Computed properties of LaAuCu2 (R3m)

The starting structure is a calculated one from the Alexandria database (agm003170453).

Our DFT code relaxed the cell in r2SCAN, with our DFT code's soft PAW datasets, plane waves to 500 eV, Gaussian smearing of 0.1 eV. That geometry also served for the hybrid HSE06 (our DFT code). A copy was also relaxed with PBEsol (our DFT code) and the machine-learned potential MACE-MPA-0.

Computing times, on virtual CPUs of a shared AMD EPYC server
Method | k-points | One run
r2SCAN (our DFT code) | 10×10×10 | 63 s on 1 CPU
r2SCAN (VASP) | 10×10×10 | not given
PBEsol (our DFT code) | 10×10×10 | 34 s on 1 CPU
r2SCAN+rVV10 (our DFT code) | 10×10×10 | 55 s on 1 CPU
HSE06 (our DFT code) | 10×10×10 | 2.2 min on 8 CPUs
MACE-MPA-0 | n/a | under 1 s on 1 CPU
One run is the wall time to compute the 4-atom cell from scratch, at fixed geometry with those k-points, plus any analysis of its bands, orbitals and charges, which differs between methods.

The Fermi velocity is from interpolated bands, which at times puts it 10 to 20% too low. HSE06 tends to make a metal's bands too wide and its moments too large, so a GGA is often nearer to measurement. The density of states is a broadened average over interpolated bands, and can be 20% or more from the value at the Fermi level itself.

Property | Method and value
Formation energy (eV/atom) | r2SCAN gives −0.372, PBEsol gives −0.317, MACE-MPA-0 gives −0.366
Volume per atom (Å³) | r2SCAN gives 20.25, PBEsol gives 19.60, MACE-MPA-0 gives 20.71
Bulk modulus (GPa) | PBEsol gives 91, MACE-MPA-0 gives 79
Density of states at E_F (states/eV per atom) | r2SCAN gives 0.60, HSE06 gives 0.52, PBEsol gives 0.62
Shear modulus (GPa) | PBEsol gives 30, MACE-MPA-0 gives 24
Debye temperature from elasticity (K) | PBEsol gives 218, MACE-MPA-0 gives 198
Highest phonon at Γ (cm⁻¹) | PBEsol gives 205, MACE-MPA-0 gives 175
Mean Fermi velocity (10⁵ m/s) | r2SCAN gives 4.6, HSE06 gives 5.2, PBEsol gives 4.4

It has no band gap in r2SCAN. It has none in HSE06 either.

At 0 K, PBEsol finds no imaginary vibration at the zone centre.

The crystal is trigonal (R3m). Its primitive cell in extended XYZ format, in Å:
4
Lattice="2.1571 3.7362 0 -2.1571 3.7362 0 0 -2.4908 5.0244" pbc="T T T"
Cu 0 4.982 1.94
Cu 0 2.491 2.175
La 0 0 0.004
Au 0 0 3.097